Relaxed structures from a DFT study of As on N's site in Si2ON2 (Cmc21)

They can include metastable forms and reference structures, such as a clean host or a free molecule. Learned potentials proposed many of the starting structures, and made any amorphous part.

A periodic cell (AsN31O16Si32, charge +3, atomic moments summing to 0.7 μB), relaxed in r2SCAN:
80
Lattice="8.8846 -5.5009 0 -8.8846 -5.5009 0 0 -5.5009 -9.712" pbc="T T T"
Si -2.805 -12.905 -9.688
Si -1.495 -10.183 -9.703
Si 7.229 -10.214 -9.699
Si -2.901 -7.509 -9.632
O -4.373 -12.546 -9.465
O 0.06 -9.778 -9.495
O -0.049 -15.528 -9.438
O 4.283 -13.006 -9.086
N 2.319 -14.43 -8.958
N -6.901 -11.713 -9.004
N 1.95 -11.634 -9.003
N 2.612 -8.93 -8.988
N -2.447 -14.418 -8.919
N -1.845 -11.69 -8.927
N 6.731 -11.666 -8.891
N -2.396 -8.956 -8.895
Si -5.4 -8.502 -7.769
Si 1.463 -6.515 -7.417
Si -1.497 -11.844 -7.251
Si 1.617 -11.748 -7.316
Si 2.966 -9.064 -7.307
Si 6.085 -9.051 -7.26
Si -1.626 -6.409 -7.278
Si -2.729 -9.148 -7.231
O -0.08 -6.924 -7.2
O -4.358 -9.5 -7.121
O 0.088 -12.155 -6.999
As -8.298 -9.493 -6.959
O 4.531 -9.431 -6.974
N 2.644 -13.023 -6.636
N 1.989 -10.269 -6.554
N 2.538 -7.526 -6.564
N -2.411 -13.085 -6.481
N -1.861 -10.361 -6.461
N -2.554 -7.594 -6.487
N -1.696 -4.797 -6.513
Si 1.593 -10.17 -4.874
Si -5.969 -7.416 -4.889
Si 2.89 -7.411 -4.878
Si -1.527 -10.209 -4.781
Si -2.859 -7.463 -4.798
Si 6.014 -7.416 -4.824
Si -1.613 -4.68 -4.734
Si 1.492 -4.628 -4.712
O 0.037 -9.848 -4.571
O -4.421 -7.098 -4.579
O 4.446 -7.044 -4.641
O -0.062 -4.291 -4.352
N 1.927 -11.716 -4.157
N 1.915 -6.181 -4.157
N -2.473 -8.963 -4.069
N 6.3 -8.952 -4.063
N -6.34 -8.932 -4.149
N 2.537 -8.931 -4.137
N -1.939 -6.21 -4.071
N -1.929 -11.718 -4.045
Si 2.863 -9.115 -2.468
Si -7.35 -6.366 -2.471
Si 1.564 -6.303 -2.467
Si 2.92 -3.568 -2.453
Si -2.845 -9.095 -2.401
Si 7.286 -6.377 -2.372
Si -1.56 -6.347 -2.392
Si -2.926 -3.616 -2.375
O -4.417 -9.412 -2.169
O 0.02 -6.653 -2.166
O -4.485 -3.972 -2.108
O -0.023 -1.232 -2.146
N 1.88 -10.325 -1.727
N -6.349 -7.557 -1.714
N 2.531 -7.554 -1.748
N 1.968 -4.803 -1.723
N -1.958 -10.357 -1.644
N -2.455 -7.596 -1.642
N 6.268 -7.579 -1.601
N -1.94 -4.828 -1.647
Si 2.674 -7.422 -0.096
Si -7.353 -4.751 -0.062
Si 1.616 -4.606 -0.05
Si 2.97 -1.923 -0.053

A periodic cell (AsN31O16Si32, charge -1, atomic moments summing to 0.5 μB), relaxed in r2SCAN:
80
Lattice="8.8846 -5.5009 0 -8.8846 -5.5009 0 0 -5.5009 -9.712" pbc="T T T"
Si 2.853 -12.876 -9.703
Si 1.551 -10.111 -9.701
O -4.435 -12.578 -9.583
O -0.051 -15.34 -9.503
O 4.441 -12.614 -9.492
O -0.037 -9.83 -9.473
N -2.502 -14.485 -9.017
N 2.425 -14.374 -8.958
N -1.927 -11.742 -8.982
N 6.953 -11.743 -8.971
N -6.986 -11.624 -9.026
N -2.556 -8.993 -8.962
N 2.524 -8.899 -8.975
N 1.971 -11.607 -8.943
Si 3.117 -9.165 -7.354
Si -1.572 -11.909 -7.298
Si 1.597 -11.728 -7.272
Si 6.129 -9.198 -7.327
Si -2.941 -9.142 -7.292
Si -6.106 -9.01 -7.281
Si -1.544 -6.422 -7.296
Si 1.551 -6.253 -7.328
O 4.607 -9.821 -7.226
O 0.029 -6.789 -7.07
O 0.031 -12.023 -7.039
O -4.536 -9.381 -7.045
N -2.33 -13.237 -6.554
N -2.053 -10.411 -6.551
N -7.145 -10.177 -6.556
As 3.593 -7.066 -6.637
N 2.51 -12.981 -6.533
N 2.01 -10.214 -6.528
N -2.504 -7.64 -6.544
N -1.827 -4.91 -6.541
Si -1.606 -10.257 -4.893
Si 1.574 -10.091 -4.867
Si -2.866 -7.477 -4.87
Si 5.824 -7.462 -4.857
Si -6.017 -7.37 -4.857
Si -1.598 -4.702 -4.851
Si 1.5 -4.619 -4.846
O -0.03 -9.866 -4.708
O -4.431 -7.115 -4.609
Si 3.034 -7.299 -4.516
O -0.056 -4.32 -4.5
N -1.943 -11.767 -4.152
N 1.968 -11.608 -4.111
N -2.524 -9.001 -4.13
N 6.28 -9.018 -4.126
N -6.433 -8.878 -4.116
N -1.931 -6.243 -4.12
N 2.431 -8.858 -4.045
N 1.895 -6.1 -4.039
O 4.475 -7.111 -3.768
Si -2.9 -9.134 -2.46
Si 7.283 -6.392 -2.48
Si 2.829 -9.039 -2.392
Si -1.611 -6.36 -2.439
Si -7.334 -6.286 -2.449
Si 1.512 -6.267 -2.381
Si -2.937 -3.613 -2.447
Si 2.831 -3.54 -2.442
O -0.013 -12.15 -2.227
O -4.486 -9.397 -2.214
O 4.382 -9.424 -2.103
O -0.041 -6.634 -2.13
N -1.999 -10.392 -1.708
N 1.879 -10.273 -1.691
N -2.498 -7.633 -1.709
N 6.421 -7.643 -1.67
N -6.411 -7.527 -1.694
N -2.014 -4.866 -1.68
N 1.897 -4.757 -1.658
N 2.437 -7.524 -1.642
Si -2.865 -7.469 -0.035
Si -1.605 -4.713 -0.013
Si 7.281 -4.732 -0.047
Si -7.361 -4.62 -0.029
Si -2.874 -1.973 -0.016
Si 2.857 -1.874 -0.023

A periodic cell (AsN31O16Si32, charge +3, net moment 1 μB), relaxed in HSE06:
80
Lattice="8.8846 -5.5009 0 -8.8846 -5.5009 0 0 -5.5009 -9.712" pbc="T T T"
Si -2.826 -12.921 -9.674
Si -1.518 -10.199 -9.696
Si 7.279 -10.177 -9.683
Si -2.829 -7.476 -9.602
O -0.008 -15.445 -9.47
O -4.398 -12.58 -9.451
O 0.043 -9.835 -9.471
N 2.46 -14.452 -9.076
O 4.324 -12.942 -9.048
N -6.904 -11.706 -9.009
N 1.949 -11.667 -9.021
N 2.548 -8.934 -8.99
N -2.454 -14.419 -8.896
N -1.897 -11.687 -8.911
N 6.835 -11.654 -8.874
N -2.373 -8.944 -8.888
Si -5.335 -8.522 -7.848
Si 1.56 -11.778 -7.357
Si 1.543 -6.498 -7.422
Si 2.926 -9.092 -7.32
Si -1.547 -11.856 -7.242
Si -2.663 -9.119 -7.218
Si 6.039 -9.059 -7.234
Si -1.612 -6.288 -7.221
O -4.298 -9.429 -7.091
O 0.046 -12.188 -7.026
O 4.471 -9.408 -7.013
O 0.008 -6.516 -7.042
As -7.902 -9.251 -6.861
N 2.469 -13.223 -6.673
N 1.985 -10.337 -6.566
N 2.511 -7.562 -6.563
N -2.466 -13.073 -6.467
N -1.842 -10.363 -6.451
N -2.4 -7.598 -6.476
N 6.961 -10.294 -6.442
Si 1.595 -10.208 -4.878
Si -5.995 -7.486 -4.889
Si 2.874 -7.429 -4.872
Si -1.529 -10.206 -4.767
Si -2.842 -7.458 -4.816
Si 5.991 -7.407 -4.805
O -4.44 -7.144 -4.781
Si -1.662 -4.666 -4.738
Si 1.473 -4.642 -4.716
O 0.046 -9.88 -4.565
O 4.418 -7.043 -4.632
O -0.087 -4.352 -4.377
N 1.935 -11.757 -4.172
N 2.541 -8.963 -4.153
N 1.892 -6.198 -4.168
N -6.352 -8.965 -4.109
N -2.467 -8.948 -4.057
N -1.957 -11.7 -4.03
N 6.306 -8.917 -4.024
N -2.01 -6.188 -4.038
Si 2.871 -9.13 -2.48
Si -7.35 -6.388 -2.481
Si 1.542 -6.32 -2.484
Si -2.843 -9.094 -2.387
Si 7.284 -6.363 -2.363
Si -1.583 -6.341 -2.384
Si -2.919 -3.595 -2.351
Si 2.921 -3.588 -2.431
O -4.416 -9.418 -2.157
O 0.001 -6.657 -2.173
O 8.861 -6.732 -2.164
O 4.405 -9.453 -2.097
N 1.893 -10.35 -1.752
N 2.534 -7.555 -1.782
N -6.361 -7.577 -1.707
N 1.96 -4.827 -1.724
N -1.951 -10.349 -1.626
N -2.465 -7.596 -1.624
N 6.281 -7.562 -1.572
N -1.952 -4.825 -1.631
Si 2.731 -7.415 -0.14
Si -7.344 -4.737 -0.089
Si 1.591 -4.632 -0.062
Si 2.953 -1.939 -0.056

A periodic cell (AsN31O16Si32, charge +2), relaxed in HSE06:
80
Lattice="8.8846 -5.5009 0 -8.8846 -5.5009 0 0 -5.5009 -9.712" pbc="T T T"
Si -2.835 -12.96 -9.668
Si -1.57 -10.196 -9.696
Si 7.362 -10.18 -9.696
Si -2.817 -7.414 -9.674
O 0.067 -15.356 -9.525
O -4.412 -12.664 -9.41
O 4.489 -12.559 -9.449
O 0.007 -9.89 -9.443
N 2.667 -14.469 -9.16
N -6.893 -11.701 -9.032
N 1.969 -11.73 -8.995
N 2.495 -8.957 -8.97
N -2.414 -14.449 -8.893
N -1.95 -11.691 -8.922
N 7 -11.68 -8.898
N -2.456 -8.93 -8.927
Si -5.809 -9.079 -7.542
Si 1.543 -11.842 -7.35
Si 1.592 -6.488 -7.44
Si -1.585 -11.849 -7.257
Si -2.757 -9.1 -7.263
Si 2.913 -9.129 -7.313
Si 6.042 -9.08 -7.236
Si -1.581 -6.291 -7.224
O 0.002 -12.18 -7.042
O -4.367 -9.445 -7.024
O 4.469 -9.426 -7.044
O 0.073 -6.384 -6.97
As -7.99 -9.406 -6.743
N 1.989 -10.385 -6.559
N -6.551 -7.795 -6.582
N 2.508 -7.578 -6.561
N -2.498 -13.078 -6.482
N -1.903 -10.347 -6.489
N -2.385 -7.605 -6.49
N 6.942 -10.315 -6.417
Si 1.6 -10.22 -4.878
Si -6.048 -7.532 -4.864
Si 2.844 -7.412 -4.858
Si -1.543 -10.207 -4.813
Si -2.875 -7.489 -4.836
Si 5.964 -7.407 -4.818
O -4.479 -7.228 -4.817
Si -1.715 -4.692 -4.704
O 0.037 -9.891 -4.614
O 4.394 -7.009 -4.64
Si 1.339 -4.634 -4.602
N 1.955 -11.754 -4.157
N 2.535 -8.959 -4.157
N -1.943 -11.709 -4.067
N -2.477 -8.969 -4.064
N 6.242 -8.925 -4.052
N 1.84 -6.208 -4.138
O -0.197 -4.41 -4.138
N -6.42 -8.984 -4.046
N -2.084 -6.217 -4.027
Si 2.885 -9.101 -2.478
Si -7.298 -6.389 -2.473
Si -2.848 -9.128 -2.39
Si -1.615 -6.364 -2.381
Si 1.518 -6.367 -2.441
Si 7.338 -6.366 -2.404
Si -2.9 -3.583 -2.361
Si 2.906 -3.633 -2.395
O 0.028 -12.212 -2.192
O -4.421 -9.473 -2.165
O -0.037 -6.697 -2.163
O 4.423 -9.409 -2.104
N 1.949 -10.359 -1.768
N 2.514 -7.572 -1.752
N -6.338 -7.6 -1.695
N 1.932 -4.86 -1.686
N -1.916 -10.36 -1.639
N -2.5 -7.623 -1.623
N 6.418 -7.588 -1.625
N -1.978 -4.848 -1.637
Si 2.948 -7.39 -0.114
Si -7.268 -4.687 -0.114
Si 1.564 -4.702 -0.019
Si 2.935 -1.977 -0.043

A periodic cell (AsN31O16Si32, charge +1, net moment 1 μB), relaxed in HSE06:
80
Lattice="8.8846 -5.5009 0 -8.8846 -5.5009 0 0 -5.5009 -9.712" pbc="T T T"
Si -2.808 -12.939 -9.681
Si -1.568 -10.169 -9.704
Si 7.351 -10.192 -9.695
O 4.465 -12.544 -9.495
O 0.004 -9.804 -9.49
O 0.049 -15.371 -9.446
O -4.38 -12.608 -9.443
N 2.582 -14.379 -9.085
N -6.935 -11.726 -9.057
N 1.964 -11.64 -9
N 2.533 -8.906 -8.97
N -2.419 -14.442 -8.92
N -1.891 -11.687 -8.936
N 6.919 -11.677 -8.932
N -2.507 -8.936 -8.934
Si 1.382 -6.66 -7.501
Si -5.891 -8.88 -7.437
Si -1.518 -11.846 -7.266
Si 1.62 -11.756 -7.32
Si -2.872 -9.125 -7.266
Si 2.958 -9.074 -7.302
Si 6.11 -9.108 -7.255
Si -1.617 -6.437 -7.278
O -0.133 -7.14 -7.239
O 0.069 -12.151 -7.03
O -4.461 -9.495 -7.046
O 4.523 -9.42 -7.026
As -7.672 -10.054 -6.718
N 2.654 -12.934 -6.587
N 1.964 -10.259 -6.559
N 2.512 -7.547 -6.576
N -2.419 -13.105 -6.502
N -1.94 -10.35 -6.51
N -2.61 -7.595 -6.501
N -1.792 -4.867 -6.486
Si 1.583 -10.136 -4.883
Si -5.996 -7.387 -4.868
Si 2.847 -7.362 -4.886
Si 5.99 -7.422 -4.854
Si -1.559 -10.204 -4.837
Si -2.891 -7.474 -4.811
Si -1.644 -4.699 -4.75
O 4.42 -7.02 -4.688
O 0.009 -9.852 -4.63
O -4.444 -7.143 -4.514
Si 1.369 -4.577 -4.52
N -1.932 -11.717 -4.084
N 1.96 -11.65 -4.136
N -2.482 -8.973 -4.075
N 6.251 -8.96 -4.105
N -6.412 -8.879 -4.075
N 2.497 -8.881 -4.135
N -1.972 -6.231 -4.068
N 1.897 -6.147 -4.094
O -0.172 -4.311 -4.128
Si 2.866 -9.048 -2.463
Si -7.283 -6.318 -2.457
Si -2.831 -9.117 -2.4
Si 7.349 -6.364 -2.419
Si -1.58 -6.349 -2.395
Si 1.556 -6.314 -2.414
Si -2.901 -3.591 -2.406
Si 2.931 -3.552 -2.422
O 0.042 -12.181 -2.197
O -4.408 -9.44 -2.174
O 4.415 -9.38 -2.144
O -0.002 -6.642 -2.145
N -1.904 -10.357 -1.651
N 1.939 -10.294 -1.719
N 6.425 -7.6 -1.659
N -6.303 -7.536 -1.71
N 2.523 -7.525 -1.729
N -1.99 -4.846 -1.65
N 1.945 -4.779 -1.703
N -2.458 -7.614 -1.638
Si 2.906 -7.347 -0.084
Si 2.954 -1.921 -0.05
Si -7.267 -4.667 -0.047
Si 1.572 -4.626 -0.025
Si -2.856 -1.924 0.001

A periodic cell (AsN31O16Si32), relaxed in HSE06:
80
Lattice="8.8846 -5.5009 0 -8.8846 -5.5009 0 0 -5.5009 -9.712" pbc="T T T"
Si -2.822 -12.961 -9.674
Si -1.568 -10.193 -9.694
Si 7.349 -10.201 -9.707
Si -2.833 -7.435 -9.704
O 0.04 -15.341 -9.589
O 4.492 -12.536 -9.514
O 0.003 -9.838 -9.48
O -4.394 -12.619 -9.45
N 2.617 -14.388 -9.087
N -6.94 -11.698 -9.035
N 1.989 -11.642 -8.993
N 2.519 -8.901 -8.974
N -2.432 -14.466 -8.913
N -1.899 -11.711 -8.929
N 6.95 -11.691 -8.929
N -2.5 -8.953 -8.931
Si -5.932 -8.945 -7.396
Si 1.404 -6.477 -7.411
Si -1.503 -11.865 -7.261
Si 1.649 -11.757 -7.311
Si -2.88 -9.145 -7.263
Si 2.918 -9.027 -7.3
Si -1.608 -6.44 -7.259
Si 6.081 -9.129 -7.244
O -0.102 -7.072 -7.176
O 0.087 -12.125 -7.033
O -4.458 -9.511 -7.042
O 4.485 -9.37 -7.033
As -7.875 -9.852 -6.8
N 2.697 -12.92 -6.591
N 1.957 -10.242 -6.558
N 2.509 -7.504 -6.57
N -2.397 -13.128 -6.496
N -1.939 -10.369 -6.507
N -2.592 -7.625 -6.498
N -1.917 -4.914 -6.454
Si 1.589 -10.129 -4.883
Si -5.995 -7.395 -4.875
Si 2.863 -7.352 -4.89
Si -1.555 -10.215 -4.838
Si -2.894 -7.49 -4.813
Si 6.011 -7.444 -4.85
O 4.446 -7.039 -4.68
Si -1.637 -4.729 -4.748
Si 1.392 -4.595 -4.652
O 0.011 -9.853 -4.617
O -4.442 -7.157 -4.501
N -1.918 -11.73 -4.086
N 1.971 -11.643 -4.141
N -2.489 -8.992 -4.075
N 6.282 -8.971 -4.09
N -6.436 -8.877 -4.083
N 2.507 -8.875 -4.136
N -1.978 -6.257 -4.054
N 1.932 -6.138 -4.098
O -0.151 -4.387 -4.146
Si 2.88 -9.034 -2.463
Si -7.272 -6.303 -2.461
Si -2.856 -9.129 -2.403
Si -1.57 -6.373 -2.39
Si 7.351 -6.368 -2.419
Si 1.567 -6.299 -2.429
Si -2.879 -3.604 -2.398
Si 2.895 -3.546 -2.434
O 0.048 -12.151 -2.201
O -4.436 -9.427 -2.188
O 0.01 -6.657 -2.151
O 4.432 -9.367 -2.149
N -1.956 -10.381 -1.652
N 1.972 -10.29 -1.726
N -6.321 -7.53 -1.703
N 2.533 -7.513 -1.726
N 1.939 -4.777 -1.691
N -2.456 -7.636 -1.63
N 6.459 -7.62 -1.65
N -1.989 -4.871 -1.641
Si 2.928 -7.357 -0.073
Si -7.258 -4.65 -0.051
Si 1.579 -4.634 -0.017
Si 2.922 -1.907 -0.035

A periodic cell (AsN31O16Si32, charge -1, net moment 1 μB), relaxed in HSE06:
80
Lattice="8.8846 -5.5009 0 -8.8846 -5.5009 0 0 -5.5009 -9.712" pbc="T T T"
Si 1.589 -10.125 -9.704
Si 2.893 -7.362 -9.7
O -0.006 -15.337 -9.582
O -4.404 -12.588 -9.479
O 4.493 -12.595 -9.51
O 0.002 -9.868 -9.496
N -2.51 -14.49 -8.98
N 2.538 -14.369 -9.026
N -1.892 -11.74 -8.96
N 6.939 -11.732 -9.016
N -6.958 -11.649 -8.97
N 2.022 -11.62 -8.956
N -2.507 -8.99 -8.969
N 2.467 -8.855 -8.941
Si 1.326 -6.419 -7.353
Si -1.504 -11.891 -7.291
Si 1.661 -11.761 -7.281
Si -2.9 -9.171 -7.297
Si 6.016 -9.158 -7.297
Si -5.995 -8.999 -7.33
Si 2.847 -8.979 -7.272
Si -1.683 -6.446 -7.327
O -0.164 -7.066 -7.233
O -4.474 -9.532 -7.078
O 0.09 -12.126 -7.05
O 4.413 -9.268 -7.043
N 2.694 -12.928 -6.552
N 6.772 -10.487 -6.555
As 0.858 -4.321 -6.637
N -2.387 -13.163 -6.549
N -1.947 -10.392 -6.541
N 1.938 -10.234 -6.531
N -2.61 -7.662 -6.54
N 2.429 -7.469 -6.525
Si -1.577 -10.227 -4.87
Si 1.575 -10.122 -4.857
Si -2.845 -7.451 -4.851
Si 6.049 -7.507 -4.892
Si 2.869 -7.343 -4.866
Si -1.38 -4.712 -4.86
Si -5.945 -7.37 -4.845
O 4.473 -7.121 -4.712
O -0.01 -9.872 -4.616
O -4.388 -7.078 -4.507
Si 1.412 -4.552 -4.511
N 6.392 -9.014 -4.15
N -1.923 -11.748 -4.128
N 1.996 -11.625 -4.111
N -2.506 -8.99 -4.118
N 2.47 -8.857 -4.108
N -1.845 -6.263 -4.126
N -6.343 -8.847 -4.035
N 2.018 -6.108 -4.042
O -0.031 -4.373 -3.777
Si 7.342 -6.382 -2.459
Si -2.84 -3.641 -2.481
Si -2.832 -9.109 -2.438
Si 2.891 -9.037 -2.447
Si -1.505 -6.361 -2.449
Si -7.275 -6.29 -2.439
Si 1.611 -6.289 -2.392
Si 2.929 -3.516 -2.38
O 0.042 -12.141 -2.218
O 4.455 -9.392 -2.233
O -4.402 -9.377 -2.134
O 0.059 -6.67 -2.107
N -1.95 -10.384 -1.705
N 1.972 -10.28 -1.689
N -2.422 -7.618 -1.679
N 6.447 -7.644 -1.707
N -6.344 -7.509 -1.655
N 2.558 -7.524 -1.689
N -1.984 -4.893 -1.668
N 2.008 -4.776 -1.642
Si -2.836 -7.464 -0.014
Si 2.919 -7.369 -0.03
Si -1.568 -4.722 -0.015
Si 7.308 -4.718 -0.034
Si -7.299 -4.625 -0.018
Si -2.839 -1.982 -0.048

A periodic cell (AsN31O16Si32, charge -2), relaxed in HSE06:
80
Lattice="8.8846 -5.5009 0 -8.8846 -5.5009 0 0 -5.5009 -9.712" pbc="T T T"
Si -2.899 -12.966 -9.67
Si -1.618 -10.21 -9.684
Si 1.542 -10.173 -9.702
Si 7.27 -10.235 -9.652
Si -7.304 -10.149 -9.661
Si 2.816 -7.4 -9.65
Si -3.017 -7.463 -9.629
O -0.026 -15.405 -9.454
O -4.476 -12.674 -9.459
O -0.033 -9.913 -9.487
N 2.486 -14.335 -9.03
N -2.501 -8.978 -8.954
N -2.517 -14.467 -8.905
N -1.99 -11.721 -8.93
N 1.956 -11.66 -8.948
N 6.832 -11.717 -8.886
N 2.41 -8.911 -8.919
N -6.901 -11.613 -8.844
O -4.243 -7.823 -7.809
Si -5.596 -8.683 -7.487
Si 1.506 -11.852 -7.292
Si -1.605 -11.834 -7.254
Si -2.978 -9.059 -7.258
Si 2.789 -9.082 -7.253
Si 5.964 -9.109 -7.24
Si -1.583 -6.372 -7.236
O -0.043 -12.257 -7.115
O 0.017 -6.53 -7.118
Si 1.616 -6.2 -7.106
O 4.374 -9.399 -7.04
N -2.518 -13.103 -6.483
N 2.344 -13.104 -6.504
As -4.71 -10.415 -6.482
N 6.848 -10.369 -6.483
N -1.782 -10.31 -6.527
N 1.866 -10.342 -6.518
N 2.437 -7.602 -6.459
N -2.245 -7.686 -6.387
Si 1.604 -4.81 -5.024
Si -6.061 -7.523 -4.87
Si -1.558 -10.205 -4.846
Si 1.558 -10.241 -4.828
Si -2.86 -7.507 -4.831
Si 2.873 -7.495 -4.808
Si 6.025 -7.472 -4.804
Si -1.589 -4.731 -4.833
O -4.465 -7.233 -4.681
O 0.007 -4.486 -4.716
O 0.009 -9.933 -4.487
O 4.447 -7.29 -4.49
N -1.977 -11.706 -4.06
N 1.975 -11.736 -4.073
N -6.524 -8.987 -4.092
N 2.482 -9.01 -4.089
N 1.968 -6.232 -4.088
N -2.46 -8.978 -4.026
N 6.45 -8.963 -4.044
N -2.047 -6.202 -4.049
Si 1.499 -6.334 -2.461
Si -2.904 -9.135 -2.389
Si 2.83 -9.111 -2.415
Si -7.32 -6.353 -2.406
Si -1.658 -6.362 -2.4
Si 7.281 -6.372 -2.38
Si -2.87 -3.587 -2.38
Si 2.801 -3.608 -2.438
O -0.012 -12.131 -2.185
O -4.497 -9.406 -2.214
O 4.418 -9.356 -2.18
O -0.073 -6.625 -2.224
N 2.315 -7.625 -1.729
N 1.914 -4.855 -1.657
N -2.007 -10.375 -1.608
N 1.959 -10.367 -1.627
N -6.443 -7.605 -1.622
N -2.527 -7.627 -1.626
N 6.458 -7.638 -1.599
N -2.026 -4.88 -1.63
O 4.372 -6.924 -0.322
Si 2.827 -7.356 -0.125

A periodic cell (AsN31O16Si32, charge -3, net moment 1 μB), relaxed in HSE06:
80
Lattice="8.8846 -5.5009 0 -8.8846 -5.5009 0 0 -5.5009 -9.712" pbc="T T T"
Si -7.31 -10.163 -9.67
Si -1.603 -10.227 -9.68
Si 2.848 -7.406 -9.668
Si -2.864 -12.987 -9.649
Si 7.26 -10.278 -9.628
O -4.44 -12.682 -9.459
O -0.021 -9.898 -9.533
Si -3.137 -7.496 -9.517
O -0.035 -15.453 -9.428
N 2.465 -14.317 -9.059
N 1.929 -11.655 -8.97
N -1.939 -11.749 -8.912
N 6.769 -11.729 -8.853
N -6.9 -11.644 -8.909
N -2.462 -9.009 -8.923
N 6.389 -8.987 -8.883
N 2.454 -8.931 -8.947
O -4.2 -7.805 -7.969
Si -5.568 -8.653 -7.533
Si 1.53 -11.84 -7.302
Si 2.822 -9.105 -7.273
Si -1.571 -11.878 -7.23
Si 5.992 -9.152 -7.218
Si -2.933 -9.129 -7.237
O -0.004 -6.71 -7.203
Si -1.582 -6.418 -7.226
Si 1.586 -6.25 -7.16
O -0.006 -12.297 -7.079
O 4.402 -9.468 -7.039
N 2.482 -13.001 -6.535
As -4.7 -10.4 -6.544
N -1.759 -10.361 -6.492
N 1.842 -10.321 -6.538
N 2.475 -7.632 -6.511
N 6.383 -7.638 -6.462
N -1.985 -4.898 -6.454
N -2.29 -7.712 -6.375
Si 1.536 -4.647 -5.119
Si -6.04 -7.494 -4.864
Si 2.849 -7.441 -4.856
Si -1.558 -10.246 -4.808
Si 1.554 -10.216 -4.844
Si -2.869 -7.537 -4.809
Si 6.002 -7.495 -4.787
Si -1.606 -4.751 -4.778
O -4.449 -7.203 -4.634
O 0.004 -9.938 -4.468
O 4.429 -7.256 -4.511
O -0.049 -4.495 -4.512
N 1.956 -6.157 -4.172
N 1.978 -11.703 -4.084
N 2.462 -8.967 -4.119
N -6.495 -8.917 -4.053
N -1.979 -11.748 -4.027
N -2.466 -9.013 -4.007
N 6.373 -8.995 -4.023
N -2.064 -6.238 -4.029
Si 1.497 -6.273 -2.543
Si -2.884 -9.159 -2.362
Si 2.785 -9.084 -2.443
Si -1.657 -6.37 -2.389
Si -7.327 -6.347 -2.416
Si 2.832 -3.573 -2.437
Si 7.266 -6.427 -2.336
Si -2.917 -3.597 -2.345
O -0.014 -12.177 -2.181
O -4.474 -9.4 -2.166
O 4.365 -9.358 -2.163
O -0.067 -6.574 -2.234
N 2.272 -7.593 -1.783
N 1.905 -10.338 -1.654
N 1.934 -4.831 -1.682
N -2 -10.41 -1.588
N -2.476 -7.66 -1.601
N -6.407 -7.571 -1.63
N -2.078 -4.907 -1.608
N 6.422 -7.669 -1.543
O 4.321 -6.892 -0.398
Si 2.781 -7.338 -0.179
Si 1.554 -4.665 -0.022

A periodic cell (AsN31O16Si32, charge +4), relaxed in HSE06:
80
Lattice="8.8846 -5.5009 0 -8.8846 -5.5009 0 0 -5.5009 -9.712" pbc="T T T"
Si -2.788 -12.939 -9.701
Si 2.889 -12.901 -9.71
Si 2.937 -7.463 -9.702
O 0.056 -15.433 -9.385
O -4.356 -12.833 -9.361
O 4.453 -12.611 -9.413
O -0.011 -9.869 -9.433
N 1.958 -11.671 -8.951
N 2.476 -14.414 -8.907
N -1.952 -11.675 -8.933
N 6.958 -11.735 -8.949
N -6.786 -11.648 -8.911
N -2.518 -8.965 -8.933
N 2.43 -8.921 -8.946
N -2.226 -14.432 -8.806
Si 1.612 -11.805 -7.292
Si -1.576 -11.739 -7.296
Si 5.833 -9.151 -7.299
Si -2.874 -9.096 -7.266
Si 2.747 -9.08 -7.291
Si -5.965 -9.042 -7.27
Si -1.537 -6.406 -7.309
Si 1.656 -6.331 -7.289
As -0.578 -14.371 -7.157
O -0.004 -12.201 -7.072
O 4.332 -9.452 -7.044
O -4.45 -9.441 -6.958
O 0.069 -6.389 -7.03
N 6.962 -10.294 -6.558
N -2.223 -13.253 -6.523
N 2.452 -13.095 -6.496
N -1.976 -10.341 -6.473
N 1.876 -10.318 -6.505
N -2.43 -7.598 -6.506
N 2.507 -7.555 -6.513
O 0.069 -4.301 -5.005
Si 1.706 -4.672 -4.915
Si -1.551 -10.187 -4.798
Si 1.57 -10.167 -4.809
Si -2.841 -7.462 -4.829
Si 6.124 -7.479 -4.791
Si -5.983 -7.395 -4.823
Si 2.936 -7.448 -4.85
O 4.547 -7.177 -4.788
Si -1.535 -4.74 -4.793
O -4.403 -7.075 -4.662
O 0.005 -9.834 -4.575
N -1.871 -11.728 -4.079
N 1.962 -11.679 -4.076
N -2.504 -8.964 -4.073
N 6.482 -8.985 -4.065
N -6.348 -8.927 -4.105
N 2.528 -8.927 -4.093
N -1.869 -6.232 -4.092
N 2.038 -6.158 -4.131
Si -2.857 -9.122 -2.404
Si 2.907 -9.086 -2.421
Si -1.51 -6.382 -2.398
Si 7.365 -6.39 -2.396
Si -7.276 -6.34 -2.401
Si 1.627 -6.331 -2.434
Si -2.846 -3.634 -2.392
Si 2.907 -3.591 -2.409
O 4.47 -9.444 -2.197
O 0.062 -6.683 -2.22
O -4.418 -9.439 -2.141
O -8.839 -6.682 -2.12
N -1.923 -10.368 -1.655
N 1.972 -10.319 -1.659
N -6.315 -7.564 -1.659
N 2.553 -7.568 -1.67
N 6.411 -7.619 -1.659
N -1.917 -4.875 -1.662
N 1.944 -4.814 -1.682
N -2.426 -7.63 -1.634
Si 7.384 -4.778 -0.027
Si -7.23 -4.685 -0.003
Si -1.567 -4.667 -0.002
Si 1.549 -4.672 -0.019
Si -2.884 -1.967 -0.001
